Relaxed structures: CuHg2AlS4

In CuHg2AlS4, a fraction x of the Hg atoms was replaced by Cd. Every composition used one cell of 8 atoms with 2 of these sites, and the atoms and the lattice relaxed.

CuHg2AlS4 (I-4), relaxed in PBEsol (VASP):
{"group": "I-4", "cell": {"a": 5.604, "c": 10.91}, "sites": [["Al", "2c", 0, 0.5, 0.25], ["Cu", "2a", 0, 0, 0], ["Hg", "2b", 0, 0, 0.5], ["Hg", "2d", 0, 0.5, 0.75], ["S", "8g", 0.2066, 0.2508, 0.1245]]}

CuHg2AlS4 (I-4), relaxed in LDA (GPAW):
{"group": "I-4", "cell": {"a": 5.55, "c": 10.808}, "sites": [["Al", "2c", 0, 0.5, 0.25], ["Cu", "2a", 0, 0, 0], ["Hg", "2b", 0, 0, 0.5], ["Hg", "2d", 0, 0.5, 0.75], ["S", "8g", 0.2072, 0.25, 0.1241]]}

CuCdHgAlS4 (I-4), relaxed in PBEsol (VASP) (doubtful: two programs disagree under PBEsol):
{"group": "I-4", "cell": {"a": 5.579, "c": 10.943}, "sites": [["Al", "2c", 0, 0.5, 0.25], ["Cd", "2b", 0, 0, 0.5], ["Cu", "2a", 0, 0, 0], ["Hg", "2d", 0, 0.5, 0.75], ["S", "8g", 0.2088, 0.2535, 0.1238]]}

CuCdHgAlS4 (I-4), relaxed in r2SCAN (VASP) (doubtful: two programs disagree under PBEsol):
{"group": "I-4", "cell": {"a": 5.624, "c": 10.986}, "sites": [["Al", "2c", 0, 0.5, 0.25], ["Cd", "2b", 0, 0, 0.5], ["Cu", "2a", 0, 0, 0], ["Hg", "2d", 0, 0.5, 0.75], ["S", "8g", 0.2074, 0.2562, 0.1249]]}

CuCdHgAlS4 (I-4), relaxed in LDA (GPAW):
{"group": "I-4", "cell": {"a": 5.52, "c": 10.826}, "sites": [["Al", "2c", 0, 0.5, 0.25], ["Cd", "2b", 0, 0, 0.5], ["Cu", "2a", 0, 0, 0], ["Hg", "2d", 0, 0.5, 0.75], ["S", "8g", 0.2102, 0.2533, 0.1231]]}
